Computed properties of TiMnCo4Pb2 (P4/nmm)

TiMnCo4Pb2 was derived from MnCo2Sn (Fm-3m) by making a 2 + 2 superlattice of Mn and Ti (001) planes, then replacing Sn by Pb.

PBEsol: plane-wave DFT (our DFT code), gave the structure
SevenNet-0: machine-learned potential, relaxed for itself

Computing times, on virtual CPUs of a shared AMD EPYC server
Method | k-points | One run
PBEsol (our DFT code) | 7×7×3 | 1.8 min on 1 CPU
r2SCAN (VASP) | 7×7×3 | not given
v2-sregTM (VASP) | 7×7×3 | not given
SevenNet-0 | n/a | under 1 s on 1 CPU
PBEsol+DMFT (w2dynamics) | 8×8×4 | not given
One run is the wall time to compute the 16-atom cell from scratch, at fixed geometry with those k-points, plus any analysis of its bands, orbitals and charges, which differs between methods. DMFT's k-points and times are for primitive cells, which can have fewer atoms, and one run covers its bands and all the iterations of its loop.

The formation energy's elemental references include antiferromagnetic fcc Mn. The density of states is a broadened average over interpolated bands, and can be 20% or more from the value at the Fermi level itself. Bulk TiMnCo4Pb2 was computed with parallel spins. At its relaxed geometry under PBEsol, one antiparallel start ends about 65 meV per magnetic atom higher, and no other order was tried.

The crystal is tetragonal (P4/nmm). Its primitive cell in extended XYZ format, in Å:
16
Lattice="0 -4.2873 0 -4.2873 0 0 0 0 -12.0995" pbc="T T T"
Ti 0 0 -0.035
Ti -2.144 -2.144 -9.04
Mn 0 0 -6.036
Mn -2.144 -2.144 -3.039
Co -2.144 0 -10.587
Co -2.144 0 -4.537
Co 0 -2.144 -1.519
Co 0 -2.144 -7.556
Co 0 -2.144 -10.587
Co 0 -2.144 -4.537
Co -2.144 0 -1.519
Co -2.144 0 -7.556
Pb -2.144 -2.144 -0.017
Pb -2.144 -2.144 -6.012
Pb 0 0 -3.062
Pb 0 0 -9.057

At 0 K, PBEsol finds no imaginary vibration at the zone centre, though SevenNet-0 finds a vibration that is very soft or unstable. In PBEsol it is unstable against its elements.

Property | Method and value
Formation energy (eV/atom) | PBEsol gives 0.100, SevenNet-0 gives 0.088
Spin moment per atom (μB) | PBEsol gives 0.88
Volume per atom (Å³) | PBEsol gives 13.90, SevenNet-0 gives 14.55
Density of states within 0.4 eV of E_F (states/eV per atom) | PBEsol gives 0.53

It has no band gap in PBEsol. Local-orbital LDA in the program SIESTA disagrees on the density of states within 0.4 eV of E_F, giving 0.69 states/eV per atom. v2-sregTM in the program VASP disagrees on the density of states within 0.4 eV of E_F, giving 0.38 states/eV per atom. The hybrid HSE06 in our DFT code has no result, as its electronic state failed the program's own checks. Dynamical mean-field theory (PBEsol+DMFT in w2dynamics; U = 7.3 eV and J = 0.88 eV on Co d; U = 6 eV and J = 0.76 eV on Mn d; U = 3.7 eV and J = 0.57 eV on Ti d) describes the paramagnet at 600 K. Such results depend on U and J. The paramagnet is a metal whose carriers scatter off the localised d electrons of Mn, so no mass enhancement is given. It has unscreened d moments of up to 3.6 μB.